Relaxed structures: PtAu3

In PtAu3, a fraction x of the Au atoms was replaced by Zn. Every composition used one cell of 8 atoms with 6 of these sites, and the atoms and the lattice relaxed.

PtAu3 (P4/mmm), relaxed in HSE06:
{"group": "P4/mmm", "cell": {"a": 2.889, "c": 8.092}, "sites": [["Au", "1b", 0, 0, 0.5], ["Au", "2h", 0.5, 0.5, 0.2435], ["Pt", "1a", 0, 0, 0]]}

PtZnAu2 (I4/mmm), unstable to distortion according to a learned potential, relaxed in PBEsol:
{"group": "I4/mmm", "cell": {"a": 3.992, "c": 15.791}, "sites": [["Au", "4c", 0, 0.5, 0], ["Au", "4e", 0, 0, 0.1257], ["Pt", "4d", 0, 0.5, 0.25], ["Zn", "4e", 0, 0, 0.3616]]}

PtZn2Au (P4/mmm), relaxed in r2SCAN:
{"group": "P4/mmm", "cell": {"a": 2.867, "c": 7.263}, "sites": [["Au", "1b", 0, 0, 0.5], ["Pt", "1a", 0, 0, 0], ["Zn", "2h", 0.5, 0.5, 0.2361]]}

PtZn2Au (P4/mmm), relaxed in PBEsol:
{"group": "P4/mmm", "cell": {"a": 2.829, "c": 7.33}, "sites": [["Au", "1b", 0, 0, 0.5], ["Pt", "1a", 0, 0, 0], ["Zn", "2h", 0.5, 0.5, 0.2365]]}

PtZn2Au (P4/mmm), relaxed in HSE06:
{"group": "P4/mmm", "cell": {"a": 2.87, "c": 7.352}, "sites": [["Au", "1b", 0, 0, 0.5], ["Pt", "1a", 0, 0, 0], ["Zn", "2h", 0.5, 0.5, 0.2337]]}

Pt2Zn5Au (I4/mmm), relaxed in PBEsol:
{"group": "I4/mmm", "cell": {"a": 3.999, "c": 14.409}, "sites": [["Au", "2a", 0, 0, 0], ["Pt", "4e", 0, 0, 0.252], ["Zn", "2b", 0, 0, 0.5], ["Zn", "8g", 0, 0.5, 0.1301]]}

PtZn3 (P4/mmm), relaxed in r2SCAN:
{"group": "P4/mmm", "cell": {"a": 2.893, "c": 6.834}, "sites": [["Pt", "1a", 0, 0, 0], ["Zn", "1b", 0, 0, 0.5], ["Zn", "2h", 0.5, 0.5, 0.2452]]}

PtZn3 (P4/mmm), relaxed in PBEsol:
{"group": "P4/mmm", "cell": {"a": 2.85, "c": 6.96}, "sites": [["Pt", "1a", 0, 0, 0], ["Zn", "1b", 0, 0, 0.5], ["Zn", "2h", 0.5, 0.5, 0.2452]]}
